Crystal record: CaScCu2Si2 (P-3m1)

This crystal was built from CaScCu2Ge2 (P-3m1) by replacing Ge by Si.

How was it computed?
Our DFT code relaxed the cell in r2SCAN, with our DFT code's soft PAW datasets, plane waves to 500 eV, Gaussian smearing of 0.1 eV. A copy was also relaxed with the hybrid HSE06 (our DFT code) and PBEsol (our DFT code).

Computing times, on virtual CPUs of a shared AMD EPYC server
Method | k-points | One run
r2SCAN (our DFT code) | 11×11×6 | 61 s on 1 CPU
PBEsol (our DFT code) | 11×11×6 | 31 s on 1 CPU
r2SCAN+SOC (our DFT code) | 11×11×6 | 92 s on 1 CPU
r2SCAN-L (VASP) | 11×11×6 | not given
HSE06 (our DFT code) | 9×9×5 | 46 s on 4 CPUs
RPA@r2SCAN (VASP) | n/a | not given
One run is the wall time to compute the 6-atom cell from scratch, at fixed geometry with those k-points, plus any analysis of its bands, orbitals and charges, which differs between methods. The RPA's time for a cell covers about twenty starts of its program, on the primitive cell and several k-meshes, which count as one run.

HSE06 tends to make a metal's bands too wide and its moments too large, so a GGA is often nearer to measurement. The density of states is a broadened average over interpolated bands, and can be 20% or more from the value at the Fermi level itself.

Where are the atoms?
The crystal is trigonal (P-3m1). Its primitive cell in JSON:
{"lattice_angstrom": [[4.1491, 0.0, 0.0], [-2.0745, 3.5932, 0.0], [0.0, 0.0, 7.0694]], "species": ["Ca", "Sc", "Cu", "Cu", "Si", "Si"], "fractional": [[0.0, 0.0, 0.0], [0.0, 0.0, 0.5], [0.3333, 0.6667, 0.3054], [0.6667, 0.3333, 0.6946], [0.3333, 0.6667, 0.7092], [0.6667, 0.3333, 0.2908]]}

What is known of its stability?
At 0 K, r2SCAN finds no imaginary vibration at the zone centre. The RPA's numerical error is about 5 meV per atom in a crystal with a clear gap and 15 in one without, or at times three times that, so it doesn't resolve smaller differences. In RPA@r2SCAN (VASP), at the r2SCAN geometry, this crystal's formation energy from the elements is −0.503 eV/atom.

What does the calculation predict?
Property | Method and value
Formation energy (eV/atom) | r2SCAN gives −0.581, HSE06 gives −0.552, PBEsol gives −0.581
Volume per atom (Å³) | r2SCAN gives 17.57, HSE06 gives 17.84, PBEsol gives 17.11
Bulk modulus (GPa) | HSE06 gives 79, PBEsol gives 85
Density of states at E_F (states/eV per atom) | r2SCAN gives 0.39, HSE06 gives 0.34, PBEsol gives 0.39
Shear modulus (GPa) | HSE06 gives 52, PBEsol gives 57
Debye temperature from elasticity (K) | HSE06 gives 448, PBEsol gives 463

It has no band gap in r2SCAN. It has none in HSE06 either.